Relaxed structures: Sr3Ag8In3

One point defect at a time was put into Sr3Ag8In3: Sr vacancy (17-fold site); Ag vacancy (6-fold site). The perfect cell has 28 atoms. Its lattice was held, and the atoms relaxed.

A neutral Sr vacancy (17-fold site) in Sr3Ag8In3 (C2/m), 28-atom cell, relaxed in r2SCAN:
27
Lattice="2.4072 4.9283 -7.1125 2.4072 4.9283 7.1125 9.5866 0.0204 0" pbc="T T T"
Sr 7.2 4.939 -7.057
Ag 4.824 3.522 -4.729
Ag 9.543 3.58 -4.685
Ag 4.857 6.297 -4.685
Ag 9.577 6.355 -4.729
Sr 2.407 4.928 -2.873
Ag 4.864 2.853 -1.977
Ag 9.52 2.858 -1.967
Ag 4.881 7.019 -1.967
Ag 9.537 7.024 -1.977
In 7.19 2.931 -0.08
In 7.211 6.946 -0.08
In 2.429 2.836 0.021
In 4.797 4.949 0.005
In 9.604 4.928 0.005
In 11.972 7.041 0.021
Ag 4.8 2.83 1.976
Ag 9.608 2.778 1.965
Ag 9.601 7.047 1.976
Ag 4.793 7.099 1.965
Sr 2.407 4.928 2.894
Sr 7.2 4.939 2.898
Ag 9.595 3.488 4.717
Ag 4.802 3.595 4.719
Ag 9.599 6.282 4.719
Ag 4.806 6.389 4.717
Sr 2.407 4.928 7.09

A neutral Sr vacancy (17-fold site) in Sr3Ag8In3 (C2/m), 28-atom cell, relaxed in PBEsol:
27
Lattice="2.3827 4.8705 -7.0143 2.3827 4.8705 7.0143 9.4945 0.0175 0" pbc="T T T"
Sr 7.13 4.879 -6.944
Ag 4.79 3.48 -4.627
Ag 9.446 3.518 -4.597
Ag 4.814 6.241 -4.597
Ag 9.47 6.278 -4.627
Sr 2.383 4.871 -2.849
Ag 4.797 2.801 -1.913
Ag 9.447 2.804 -1.911
Ag 4.813 6.955 -1.911
Ag 9.463 6.958 -1.913
In 7.121 2.862 -0.065
In 7.139 6.896 -0.065
In 2.398 2.792 0.015
In 4.757 4.895 -0.007
In 9.503 4.864 -0.007
In 11.862 6.966 0.015
Ag 9.506 2.739 1.912
Ag 4.756 2.806 1.906
Ag 4.754 7.02 1.912
Ag 9.504 6.953 1.906
Sr 2.383 4.871 2.856
Sr 7.13 4.879 2.865
Ag 4.755 3.525 4.62
Ag 9.502 3.456 4.628
Ag 9.505 6.233 4.62
Ag 4.758 6.303 4.628
Sr 2.383 4.871 6.993

A neutral Ag vacancy (6-fold site) in Sr3Ag8In3 (C2/m), 28-atom cell, relaxed in r2SCAN:
27
Lattice="2.4072 4.9283 -7.1125 2.4072 4.9283 7.1125 9.5866 0.0204 0" pbc="T T T"
Ag 4.804 3.55 -4.716
Ag 9.583 3.556 -4.709
Ag 4.787 6.345 -4.705
Ag 9.616 6.349 -4.728
Sr 7.2 4.949 -2.879
Sr 11.991 4.962 -2.895
Ag 4.809 2.792 -1.967
Ag 9.592 7.113 -1.972
Ag 9.585 2.815 -1.931
Ag 4.824 7.021 -1.888
Sr 9.584 0.038 -0.024
Sr 4.795 0.064 0.032
In 2.398 2.853 -0.012
In 7.21 2.861 -0.02
In 9.61 4.973 -0.034
In 7.184 6.952 0.039
In 12.007 7.037 -0.005
In 4.788 4.792 0.087
Ag 9.593 2.866 1.913
Ag 4.804 7.063 1.893
Ag 9.602 7.072 1.942
Sr 2.462 4.883 2.873
Sr 7.151 4.887 2.889
Ag 9.615 3.537 4.69
Ag 9.613 6.329 4.678
Ag 4.802 6.368 4.667
Ag 4.785 3.611 4.869

A neutral Ag vacancy (6-fold site) in Sr3Ag8In3 (C2/m), 28-atom cell, relaxed in PBEsol:
27
Lattice="2.3827 4.8705 -7.0143 2.3827 4.8705 7.0143 9.4945 0.0175 0" pbc="T T T"
Ag 4.753 3.517 -4.64
Ag 9.494 3.511 -4.627
Ag 4.759 6.302 -4.599
Ag 9.501 6.29 -4.638
Sr 11.873 4.904 -2.867
Sr 7.13 4.878 -2.84
Ag 4.757 2.763 -1.924
Ag 9.496 2.776 -1.89
Ag 9.499 7.032 -1.918
Ag 4.774 6.921 -1.817
Sr 4.746 0.066 0.031
In 2.368 2.799 -0.013
In 7.143 2.812 -0.018
In 9.518 4.911 -0.032
In 7.123 6.895 0.027
In 11.886 6.965 -0.006
In 4.742 4.713 0.119
Ag 4.759 6.98 1.839
Ag 9.497 2.817 1.867
Ag 9.505 7.001 1.891
Sr 2.42 4.842 2.837
Sr 7.097 4.843 2.854
Ag 9.529 3.482 4.604
Ag 4.755 6.288 4.578
Ag 9.516 6.258 4.599
Ag 4.729 3.536 4.726
Sr 11.88 4.901 6.988
